Co5Cu2 (P3m1)

The starting structure is that of Co (P6_3/mmc), with 2/7 of the Co replaced by Cu in one ordered arrangement.

How was it computed?
Structure relaxed by PBEsol in our DFT code. Also run on that structure: r2SCAN (VASP) and the hybrid HSE06 (our DFT code). Relaxed separately: the machine-learned potential PET-OMat-S.

Computing times, on virtual CPUs of a shared AMD EPYC server
Method | k-points | One run
PBEsol (our DFT code) | 16×16×1 | 2 min on 4 CPUs
r2SCAN (VASP) | 16×16×1 | not given
HSE06 (our DFT code) | 15×15×1 | 4.5 min on 16 CPUs
HSE12s (our DFT code) | 15×15×1 | 4.9 min on 16 CPUs
PET-OMat-S | n/a | under 1 s on 1 CPU
One run is the wall time to compute the 14-atom cell from scratch, at fixed geometry with those k-points, plus any analysis of its bands, orbitals and charges, which differs between methods.

HSE06 tends to make a metal's bands too wide and its moments too large, so a GGA is often nearer to measurement. The density of states is a broadened average over interpolated bands, and can be 20% or more from the value at the Fermi level itself. Bulk Co5Cu2 was computed with parallel spins. At its relaxed geometry under PBEsol, one antiparallel start ends within 15 meV per magnetic atom, so the true order is left open.

Where are the atoms?
The crystal is trigonal (P3m1). Its primitive cell in extended XYZ format, in Å:
14
Lattice="2.4636 0 0 -1.2318 2.1335 0 0 0 28.3684" pbc="T T T"
Co 0 1.422 5.194
Co 1.232 0.711 7.109
Co 1.232 0.711 11.296
Co 0 1.422 13.238
Co 1.232 0.711 15.237
Co 0 1.422 17.209
Co 1.232 0.711 19.18
Co 0 1.422 21.181
Co 1.232 0.711 23.124
Co 1.232 0.711 27.292
Cu 0 1.422 0.997
Cu 1.232 0.711 3.101
Cu 0 1.422 9.205
Cu 0 1.422 25.215

What is known of its stability?
At 0 K, PET-OMat-S finds no imaginary vibration at the zone centre. In PBEsol it is unstable against its elements.

What does the calculation predict?
Formation energy (eV/atom): PBEsol gives 0.057, PET-OMat-S gives 0.059
Bulk modulus (GPa): PET-OMat-S gives 166
Density of states within 0.4 eV of E_F (states/eV per atom): PBEsol gives 0.87, r2SCAN gives 0.67, HSE06 gives 0.34

MS-PBEl in the program VASP has no result, as it failed a test of convergence.